Computed properties of HgMg3Se2Te2 (R3m)

This crystal was modelled from HgZn3Se2Te2 (R3m; itself made from ZnSe by substitution) by replacing Zn by Mg.

Method
VASP relaxed the cell in r2SCAN, with PBE PAW potentials (Mg, Se, Te, Hg), a 450 eV cutoff, Gaussian smearing of 0.02 eV. That geometry also served for the hybrid HSE06 (VASP). A copy was also relaxed with PBEsol (VASP).

Computing times, on virtual CPUs of a shared Intel Xeon server
Method | k-points | One run
r2SCAN (VASP) | 6×6×6 | 5.8 min on 2 CPUs
PBEsol (VASP) | 6×6×6 | 1.8 min on 1 CPU
HSE06 (VASP) | 4×4×4 | 3.1 min on 16 CPUs
One run is the wall time to compute the 8-atom cell from scratch, at fixed geometry with those k-points, plus any analysis of its bands, orbitals and charges, which differs between methods.

Spin-orbit coupling is left out of the properties listed below, though the crystal holds Hg and Te.

Structure
The crystal is trigonal (R3m). Its primitive cell in POSCAR format:
HgMg3Se2Te2
1.0
-4.4151 0 0
2.2076 -3.8236 0
2.2076 1.2745 14.4004
Mg Se Te Hg
3 2 2 1
Direct
0.0059 0.0029 0.0088
0.4946 0.2473 0.7419
0.4912 0.7456 0.2368
0.1307 0.5654 0.6961
0.1253 0.0627 0.188
0.6246 0.3123 0.9369
0.621 0.8105 0.4314
0.0067 0.5033 0.51

Hg has 1 Se at 2.68 and 3 Te at 2.79 Å.

Stability
At 0 K, the machine-learned potential MACE-MPA-0 finds no imaginary vibration in a supercell of 32 atoms.

Properties
Property | r2SCAN | HSE06 | PBEsol
Band gap (eV) | 1.04 | 1.36 | 0.56
Formation energy (eV/atom) | −0.986 | n/a | −0.796
Volume per atom (Å³) | 30.39 | n/a | 30.07
Harmonic-mean electron mass (m_e) | 0.135 | n/a | 0.091
Harmonic-mean hole mass (m_e) | 0.27 | n/a | 0.20

In r2SCAN the gap is direct; the valence edge is mainly Te p. AK13 in the program VASP disagrees on the harmonic-mean electron mass, giving 0.277 m_e. mBJ in the program VASP has no result, as it failed a test of convergence.